Relaxed structures: MgY2GeS6

Hydrostatic pressure was applied to MgY2GeS6. The atoms and the lattice relaxed at each pressure.

MgY2GeS6 (P-6m2), at 2 GPa, relaxed in PBE (VASP):
{"group": "P-6m2", "cell": {"a": 4.203, "c": 15.014}, "sites": [["Ge", "1c", "1/3", "2/3", 0], ["Mg", "1f", "2/3", "1/3", 0.5], ["S", "1a", 0, 0, 0], ["S", "1b", 0, 0, 0.5], ["S", "2h", "1/3", "2/3", 0.1581], ["S", "2i", "2/3", "1/3", 0.3278], ["Y", "2g", 0, 0, 0.2528]]}

MgY2GeS6 (P-6m2), at 4 GPa, relaxed in PBE (VASP):
{"group": "P-6m2", "cell": {"a": 4.175, "c": 14.799}, "sites": [["Ge", "1c", "1/3", "2/3", 0], ["Mg", "1f", "2/3", "1/3", 0.5], ["S", "1a", 0, 0, 0], ["S", "1b", 0, 0, 0.5], ["S", "2h", "1/3", "2/3", 0.1585], ["S", "2i", "2/3", "1/3", 0.3287], ["Y", "2g", 0, 0, 0.2541]]}

MgY2GeS6 (P-6m2), at 8 GPa, relaxed in PBE (VASP):
{"group": "P-6m2", "cell": {"a": 4.124, "c": 14.467}, "sites": [["Ge", "1c", "1/3", "2/3", 0], ["Mg", "1f", "2/3", "1/3", 0.5], ["S", "1a", 0, 0, 0], ["S", "1b", 0, 0, 0.5], ["S", "2h", "1/3", "2/3", 0.1591], ["S", "2i", "2/3", "1/3", 0.3298], ["Y", "2g", 0, 0, 0.2558]]}
